Relaxed structures: MgZnSiO4

In MgZnSiO4, one Si atom in 4 was replaced by Ga or Sb. All runs used one cell of 28 atoms, in which the atoms and the lattice relaxed.

Ga substituting for Si in MgZnSiO4 (Imma), 1 in 4, relaxed in PBE (VASP):
28
Lattice="0 5.8085 0 5.8977 0 0 0 0 -8.2636" pbc="T T T"
Zn 0 0.007 -8.243
O 1.429 1.452 -8.188
O 4.468 1.452 -8.188
Zn 0 2.897 -8.243
O 1.58 4.356 -8.208
O 4.317 4.356 -8.208
Si 2.949 4.356 -7.206
O 2.949 2.97 -6.255
O 2.949 5.743 -6.255
Mg 1.45 1.452 -6.162
Mg 4.447 1.452 -6.162
O 0 2.974 -6.111
O 0 5.738 -6.111
Si 0 4.356 -5.175
O 1.363 4.356 -4.21
O 4.535 4.356 -4.21
O 1.362 1.452 -4.081
O 4.536 1.452 -4.081
Zn 2.949 2.92 -4.132
Zn 2.949 5.793 -4.132
Si 0 1.452 -3.089
O 0 0.064 -2.139
O 0 2.84 -2.139
O 2.949 2.984 -2.132
Mg 1.468 4.356 -2.113
Mg 4.43 4.356 -2.113
O 2.949 5.729 -2.132
Ga 2.949 1.452 -1.065

Sb substituting for Si in MgZnSiO4 (Imma), 1 in 4, spin-polarized, relaxed in PBE (VASP):
28
Lattice="0 5.86 0 5.9707 0 0 0 0 -8.3837" pbc="T T T"
Zn 0 2.992 -8.289
O 1.633 4.395 -8.349
O 4.338 4.395 -8.349
Zn 0 5.798 -8.289
O 1.35 1.465 -8.232
O 4.621 1.465 -8.232
Si 2.985 4.395 -7.324
O 2.985 2.996 -6.374
O 2.985 5.794 -6.374
Mg 1.444 1.465 -6.201
Mg 4.526 1.465 -6.201
O 0 3.012 -6.171
O 0 5.778 -6.171
Si 0 4.395 -5.234
Zn 2.985 2.978 -4.266
O 1.369 4.395 -4.275
O 4.602 4.395 -4.275
Zn 2.985 5.812 -4.266
O 1.38 1.465 -4.128
O 4.591 1.465 -4.128
Si 0 1.465 -3.152
O 0 0.08 -2.178
O 0 2.85 -2.178
O 2.985 3.07 -2.239
Mg 1.444 4.395 -2.188
Mg 4.527 4.395 -2.188
O 2.985 5.72 -2.239
Sb 2.985 1.465 -1.035
